TiPt3In2 (P4/mmm)

TiPt3In2 was derived from TiRh3In2 (P4/mmm) by replacing Rh by Pt.

Method
We optimised the atoms and lattice with plane-wave PBEsol, keeping the symmetry. For comparison we relaxed it with the machine-learned potential MACE-MPA-0.

Computing times, on virtual CPUs of a shared AMD EPYC server
Method | k-points | One run
PBEsol | 12×12×4 | 45 s on 1 CPU
HSE06 | 10×10×3 | 50 s on 4 CPUs
HSE12s | 10×10×3 | 60 s on 4 CPUs
MACE-MPA-0 | n/a | under 1 s on 1 CPU
PBEsol+DMFT (w2dynamics) | 12×12×4 | not given
One run is the wall time to compute the 6-atom cell from scratch, at fixed geometry with those k-points, plus any analysis of its bands, orbitals and charges, which differs between methods. DMFT's k-points and times are for primitive cells, which can have fewer atoms, and one run covers its bands and all the iterations of its loop.

The plasma energy is the unscreened one, from the bands' slopes on the Fermi surface, which was sampled on a fine grid of its own, and not on the k-mesh. It is not the plasmon's energy, which is shifted by transitions between bands. Among metals that have been measured, Drude fits to optical data mostly come within 10% of such values for simple and noble metals. They are up to about 40% lower for transition metals and their compounds, and lower still for strongly correlated ones. The mean over directions is a root mean square, and can be far from the value in any one direction: here the values in the basal plane and along c differ by a factor of up to 2.3. Spin-orbit coupling can matter with Pt: in tests on metals with 5d elements, it lowered the plasma energy by 5% typically and 17% at most. The product ρλ of resistivity and mean free path follows from the Fermi surface alone, which was sampled on a fine grid of its own, and not on the k-mesh. It assumes one mean free path λ for all electrons, and gives neither ρ nor λ by itself. The smaller it is, the less resistivity a thin film's or wire's surfaces add. As a guide to real films it is rough: among metals that have been measured, fits to resistivity against thickness match it for some, and are larger for most, at times tenfold. The mean over directions is a harmonic one, and can be far from the value in any one direction: here the values in the basal plane and along c differ by a factor of up to 4.6. Spin-orbit coupling can matter with Pt: in tests on W and Pt, it raised ρλ by 10 to 25%.

Structure
The crystal is tetragonal (P4/mmm). Its primitive cell in POSCAR format:
TiPt3In2
1.0
3.2807 0 0
0 3.2807 0
0 0 9.3962
Ti Pt In
1 3 2
Direct
0 0 0
0.5 0.5 0.5
0.5 0.5 0.1453
0.5 0.5 0.8547
0 0 0.3266
0 0 0.6734

Stability
At 0 K, PBEsol finds an imaginary vibration in a supercell of 192 atoms, which may only come from too few k-points.

Properties
Method | Formation energy (eV/atom) | Volume per atom (Å³) | Drude plasma energy (mean over directions), in eV | Resistivity times mean free path, ρλ (mean over directions), in 10⁻¹⁶ Ω m²
PBEsol | −0.601 | 16.86 | 4.11 | 17.3
MACE-MPA-0 | −0.596 | 17.36 | n/a | n/a

It has no band gap in PBEsol, and the states at the Fermi level are mainly Ti d and Pt d. It has none in HSE06 or HSE12s either. Dynamical mean-field theory (PBEsol+DMFT in w2dynamics; U = 3.7 eV and J = 0.57 eV on Ti d) describes the paramagnet at 600 K. Such results depend on U and J. The paramagnet is a Fermi liquid. It has a mass enhancement of 1.1 and no large unscreened d moment.